Relaxed structures: GeTe

Biaxial strain was applied to GeTe in the (11-20) plane. Positive strain is tensile. The atoms and the rest of the lattice relaxed, so that the only stress is the imposed one.

GeTe (R3m), -0.5% biaxial strain in the (11-20) plane, relaxed in PBEsol (VASP):
{"group": "Cm", "cell": {"a": 7.175, "b": 4.172, "c": 4.22, "beta": 124.52}, "sites": [["Ge", "2a", 0.0009, 0, 0.0036], ["Te", "2a", 0.4781, 0, 0.4334]]}

GeTe (R3m), -1% biaxial strain in the (11-20) plane, relaxed in PBEsol (VASP):
{"group": "Cm", "cell": {"a": 7.138, "b": 4.182, "c": 4.199, "beta": 124.52}, "sites": [["Ge", "2a", 0.0002, 0, 0.0021], ["Te", "2a", 0.4788, 0, 0.4349]]}

GeTe (R3m), -1.5% biaxial strain in the (11-20) plane, relaxed in PBEsol (VASP):
{"group": "Cm", "cell": {"a": 7.102, "b": 4.191, "c": 4.178, "beta": 124.52}, "sites": [["Ge", "2a", 0.4996, 0.5, 0.0007], ["Te", "2a", 0.4794, 0, 0.4363]]}

GeTe (R3m), -1.5% biaxial strain in the (11-20) plane, other dimensions held, relaxed in PBEsol (VASP):
{"group": "Cm", "cell": {"a": 7.102, "b": 4.163, "c": 4.178, "beta": 124.52}, "sites": [["Ge", "2a", 0.4996, 0.5, 0], ["Te", "2a", 0.4794, 0, 0.437]]}
